Relaxed structures: Nb3Sn

In Nb3Sn, one Nb atom in 24 was replaced by Na, In or Sb. All runs used one cell of 32 atoms, in which the atoms and the lattice relaxed.

Na substituting for Nb in Nb3Sn (Pm-3n), 1 in 24, relaxed in r2SCAN:
{"group": "I-4m2", "cell": {"a": 10.635, "c": 10.624}, "sites": [["Na", "2a", 0, 0, 0], ["Nb", "2b", 0, 0, 0.5], ["Nb", "2c", 0, 0.5, 0.25], ["Nb", "2d", 0, 0.5, 0.75], ["Nb", "4e", 0, 0, 0.2642], ["Nb", "4f", 0, 0.5, 0.003], ["Nb", "16j", 0.126, 0.2547, 0.8694], ["Nb", "16j", 0.127, 0.2508, 0.3755], ["Sn", "8i", 0, 0.25, 0.126], ["Sn", "8i", 0, 0.2519, 0.6227]]}

Na substituting for Nb in Nb3Sn (Pm-3n), 1 in 24, relaxed in PBEsol:
{"group": "I-4m2", "cell": {"a": 10.536, "c": 10.552}, "sites": [["Na", "2a", 0, 0, 0], ["Nb", "2b", 0, 0, 0.5], ["Nb", "2c", 0, 0.5, 0.25], ["Nb", "2d", 0, 0.5, 0.75], ["Nb", "4e", 0, 0, 0.2639], ["Nb", "4f", 0, 0.5, 0.5035], ["Nb", "16j", 0.1253, 0.2543, 0.1302], ["Nb", "16j", 0.127, 0.251, 0.6245], ["Sn", "8i", 0, 0.2497, 0.8737], ["Sn", "8i", 0, 0.2518, 0.3774]]}

Na substituting for Nb in Nb3Sn (Pm-3n), 1 in 24, relaxed in HSE06:
{"group": "I-4m2", "cell": {"a": 10.603, "c": 10.562}, "sites": [["Na", "2a", 0, 0, 0], ["Nb", "2b", 0, 0, 0.5], ["Nb", "2c", 0, 0.5, 0.25], ["Nb", "2d", 0, 0.5, 0.75], ["Nb", "4e", 0, 0, 0.2654], ["Nb", "4f", 0, 0.5, 0.0022], ["Nb", "16j", 0.1266, 0.2503, 0.3757], ["Nb", "16j", 0.1269, 0.2551, 0.8695], ["Sn", "8i", 0, 0.2511, 0.1261], ["Sn", "8i", 0, 0.2522, 0.6234]]}

In substituting for Nb in Nb3Sn (Pm-3n), 1 in 24, relaxed in r2SCAN:
{"group": "I-4m2", "cell": {"a": 10.63, "c": 10.638}, "sites": [["In", "2a", 0, 0, 0], ["Nb", "2b", 0, 0, 0.5], ["Nb", "2c", 0, 0.5, 0.25], ["Nb", "2d", 0, 0.5, 0.75], ["Nb", "4e", 0, 0, 0.2618], ["Nb", "4f", 0, 0.5, 0.5005], ["Nb", "16j", 0.1254, 0.2519, 0.1277], ["Nb", "16j", 0.1265, 0.2497, 0.6253], ["Sn", "8i", 0, 0.252, 0.3763], ["Sn", "8i", 0, 0.256, 0.8711]]}

In substituting for Nb in Nb3Sn (Pm-3n), 1 in 24, relaxed in PBEsol:
{"group": "I-4m2", "cell": {"a": 10.536, "c": 10.56}, "sites": [["In", "2a", 0, 0, 0], ["Nb", "2b", 0, 0, 0.5], ["Nb", "2c", 0, 0.5, 0.25], ["Nb", "2d", 0, 0.5, 0.75], ["Nb", "4e", 0, 0, 0.2617], ["Nb", "4f", 0, 0.5, 0.5009], ["Nb", "16j", 0.125, 0.2516, 0.1275], ["Nb", "16j", 0.1264, 0.2499, 0.6253], ["Sn", "8i", 0, 0.2519, 0.3763], ["Sn", "8i", 0, 0.2557, 0.8709]]}

In substituting for Nb in Nb3Sn (Pm-3n), 1 in 24, relaxed in HSE06:
{"group": "I-4m2", "cell": {"a": 10.601, "c": 10.579}, "sites": [["In", "2a", 0, 0, 0], ["Nb", "2b", 0, 0, 0.5], ["Nb", "2c", 0, 0.5, 0.25], ["Nb", "2d", 0, 0.5, 0.75], ["Nb", "4e", 0, 0, 0.2628], ["Nb", "4f", 0, 0.5, 0.0001], ["Nb", "16j", 0.1259, 0.2522, 0.8718], ["Nb", "16j", 0.1265, 0.2495, 0.3746], ["Sn", "8i", 0, 0.2524, 0.6239], ["Sn", "8i", 0, 0.2567, 0.1286]]}

Sb substituting for Nb in Nb3Sn (Pm-3n), 1 in 24, relaxed in r2SCAN:
{"group": "I-4m2", "cell": {"a": 10.661, "c": 10.602}, "sites": [["Nb", "2b", 0, 0, 0.5], ["Nb", "2c", 0, 0.5, 0.25], ["Nb", "2d", 0, 0.5, 0.75], ["Nb", "4e", 0, 0, 0.259], ["Nb", "4f", 0, 0.5, 0.5019], ["Nb", "16j", 0.1259, 0.249, 0.3745], ["Nb", "16j", 0.1261, 0.2513, 0.874], ["Sb", "2a", 0, 0, 0], ["Sn", "8i", 0, 0.2516, 0.6243], ["Sn", "8i", 0, 0.2607, 0.1297]]}

Sb substituting for Nb in Nb3Sn (Pm-3n), 1 in 24, relaxed in PBEsol:
{"group": "I-4m2", "cell": {"a": 10.565, "c": 10.527}, "sites": [["Nb", "2b", 0, 0, 0.5], ["Nb", "2c", 0, 0.5, 0.25], ["Nb", "2d", 0, 0.5, 0.75], ["Nb", "4e", 0, 0, 0.2589], ["Nb", "4f", 0, 0.5, 0.5016], ["Nb", "16j", 0.1258, 0.2492, 0.3744], ["Nb", "16j", 0.1259, 0.251, 0.8742], ["Sb", "2a", 0, 0, 0], ["Sn", "8i", 0, 0.2514, 0.6244], ["Sn", "8i", 0, 0.2602, 0.1297]]}

Sb substituting for Nb in Nb3Sn (Pm-3n), 1 in 24, relaxed in HSE06:
{"group": "I-4m2", "cell": {"a": 10.626, "c": 10.548}, "sites": [["Nb", "2b", 0, 0, 0.5], ["Nb", "2c", 0, 0.5, 0.25], ["Nb", "2d", 0, 0.5, 0.75], ["Nb", "4e", 0, 0, 0.26], ["Nb", "4f", 0, 0.5, 0.5017], ["Nb", "16j", 0.1259, 0.2488, 0.3742], ["Nb", "16j", 0.1263, 0.2515, 0.8737], ["Sb", "2a", 0, 0, 0], ["Sn", "8i", 0, 0.252, 0.6243], ["Sn", "8i", 0, 0.2613, 0.1296]]}
